Relaxed structures: Rh3CuAl4

In Rh3CuAl4, every Al atom was replaced by Ti, Ni or In. Each began in the structure of Rh3CuAl4, and the atoms and the lattice relaxed within its symmetry.

Rh3CuAl4 (P4/mmm), relaxed in rev-vdW-DF2 (VASP):
{"group": "P4/mmm", "cell": {"a": 2.973, "c": 12.045}, "sites": [["Al", "2h", 0.5, 0.5, 0.126], ["Al", "2h", 0.5, 0.5, 0.3765], ["Cu", "1b", 0, 0, 0.5], ["Rh", "1a", 0, 0, 0], ["Rh", "2g", 0, 0, 0.2517]]}

Rh3CuTi4 (P4/mmm), unstable to distortion according to a learned potential, relaxed in PBEsol (our DFT code):
{"group": "P4/mmm", "cell": {"a": 3.064, "c": 12.213}, "sites": [["Cu", "1b", 0, 0, 0.5], ["Rh", "1a", 0, 0, 0], ["Rh", "2g", 0, 0, 0.2502], ["Ti", "2h", 0.5, 0.5, 0.1259], ["Ti", "2h", 0.5, 0.5, 0.3775]]}

Rh3CuTi4 (P4/mmm), unstable to distortion according to a learned potential, relaxed in rev-vdW-DF2 (VASP):
{"group": "P4/mmm", "cell": {"a": 3.085, "c": 12.255}, "sites": [["Cu", "1b", 0, 0, 0.5], ["Rh", "1a", 0, 0, 0], ["Rh", "2g", 0, 0, 0.2501], ["Ti", "2h", 0.5, 0.5, 0.1257], ["Ti", "2h", 0.5, 0.5, 0.3774]]}

Rh3CuNi4 (P4/mmm), spin-polarized, relaxed in PBEsol (our DFT code):
{"group": "P4/mmm", "cell": {"a": 2.604, "c": 13.846}, "sites": [["Cu", "1b", 0, 0, 0.5], ["Ni", "2h", 0.5, 0.5, 0.1275], ["Ni", "2h", 0.5, 0.5, 0.3809], ["Rh", "1a", 0, 0, 0], ["Rh", "2g", 0, 0, 0.2549]]}

Rh3CuNi4 (P4/mmm), spin-polarized, relaxed in rev-vdW-DF2 (VASP):
{"group": "P4/mmm", "cell": {"a": 2.624, "c": 13.944}, "sites": [["Cu", "1b", 0, 0, 0.5], ["Ni", "2h", 0.5, 0.5, 0.1272], ["Ni", "2h", 0.5, 0.5, 0.3803], ["Rh", "1a", 0, 0, 0], ["Rh", "2g", 0, 0, 0.2544]]}

Rh3CuIn4 (P4/mmm), relaxed in PBEsol (our DFT code):
{"group": "P4/mmm", "cell": {"a": 3.179, "c": 12.844}, "sites": [["Cu", "1b", 0, 0, 0.5], ["In", "2h", 0.5, 0.5, 0.1258], ["In", "2h", 0.5, 0.5, 0.3763], ["Rh", "1a", 0, 0, 0], ["Rh", "2g", 0, 0, 0.2508]]}

Rh3CuIn4 (P4/mmm), relaxed in rev-vdW-DF2 (VASP):
{"group": "P4/mmm", "cell": {"a": 3.207, "c": 12.971}, "sites": [["Cu", "1b", 0, 0, 0.5], ["In", "2h", 0.5, 0.5, 0.1257], ["In", "2h", 0.5, 0.5, 0.3759], ["Rh", "1a", 0, 0, 0], ["Rh", "2g", 0, 0, 0.2503]]}

Rh3CuIn4 (P4/mmm), relaxed in HSE06 (our DFT code):
{"group": "P4/mmm", "cell": {"a": 3.188, "c": 12.97}, "sites": [["Cu", "1b", 0, 0, 0.5], ["In", "2h", 0.5, 0.5, 0.1249], ["In", "2h", 0.5, 0.5, 0.3739], ["Rh", "1a", 0, 0, 0], ["Rh", "2g", 0, 0, 0.2494]]}

Rh3CuNi4 (P4/mmm), held on the lattice of Rh3CuAl4, spin-polarized, relaxed in r2SCAN (our DFT code):
{"group": "P4/mmm", "cell": {"a": 2.962, "c": 11.98}, "sites": [["Cu", "1b", 0, 0, 0.5], ["Ni", "2h", 0.5, 0.5, 0.129], ["Ni", "2h", 0.5, 0.5, 0.3864], ["Rh", "1a", 0, 0, 0], ["Rh", "2g", 0, 0, 0.2567]]}

Rh3CuNi4 (P4/mmm), held on the lattice of Rh3CuAl4, spin-polarized, relaxed in PBEsol (our DFT code):
{"group": "P4/mmm", "cell": {"a": 2.955, "c": 11.971}, "sites": [["Cu", "1b", 0, 0, 0.5], ["Ni", "2h", 0.5, 0.5, 0.1273], ["Ni", "2h", 0.5, 0.5, 0.3812], ["Rh", "1a", 0, 0, 0], ["Rh", "2g", 0, 0, 0.254]]}

Rh3CuNi4 (P4/mmm), held on the lattice of Rh3CuAl4, spin-polarized, relaxed in rev-vdW-DF2 (VASP):
{"group": "P4/mmm", "cell": {"a": 2.973, "c": 12.045}, "sites": [["Cu", "1b", 0, 0, 0.5], ["Ni", "2h", 0.5, 0.5, 0.127], ["Ni", "2h", 0.5, 0.5, 0.3802], ["Rh", "1a", 0, 0, 0], ["Rh", "2g", 0, 0, 0.2533]]}
